Relaxed structures: Y2TaNbO8

In Y2TaNbO8, a fraction x of the Y atoms was replaced by Al. Every composition used one cell of 12 atoms with 2 of these sites, and the atoms and the lattice relaxed.

Al2TaNbO8 (P2), relaxed in PBE (VASP):
{"group": "P2", "cell": {"a": 4.565, "b": 5.513, "c": 4.92, "beta": 91.31}, "sites": [["Al", "1c", 0.5, 0.3433, 0], ["Al", "1d", 0.5, 0.6531, 0.5], ["Nb", "1a", 0, 0.8136, 0], ["O", "2e", 0.232, 0.8808, 0.3365], ["O", "2e", 0.2337, 0.1207, 0.8369], ["O", "2e", 0.2766, 0.3896, 0.3233], ["O", "2e", 0.2776, 0.6135, 0.8233], ["Ta", "1b", 0, 0.1809, 0.5]]}
